Relaxed structures: HgZnBr4

In a sheet of HgZnBr4, every Br atom was replaced by Cl or I. Each began in the structure of HgZnBr4, and the atoms and the in-plane lattice relaxed within its symmetry.

A sheet of HgZnCl4, relaxed in PBEsol (VASP):
6
Lattice="6.4914 0 0 0 3.685 0 0 0 15.9288" pbc="T T F"
Cl 1.969 0 6.529
Cl 5.521 1.842 6.592
Zn 0 0 7.964
Hg 3.246 1.842 7.964
Cl 0.97 1.842 9.336
Cl 4.522 0 9.4

A sheet of HgZnI4, unstable to distortion according to a learned potential, relaxed in PBEsol (VASP):
6
Lattice="7.1888 0 0 0 4.134 0 0 0 16.3746" pbc="T T F"
I 2.236 0 6.498
I 6.067 2.067 6.551
Zn 0 0 8.187
Hg 3.594 2.067 8.187
I 1.122 2.067 9.824
I 4.953 0 9.876

A sheet of HgZnCl4, held on the lattice of HgZnBr4, relaxed in PBEsol (VASP):
6
Lattice="6.7681 0 0 0 3.8582 0 0 0 16.1771" pbc="T T F"
Cl 2.066 0 6.758
Cl 5.766 1.929 6.775
Zn 0 0 8.089
Hg 3.384 1.929 8.089
Cl 4.702 0 9.419
Cl 1.002 1.929 9.403
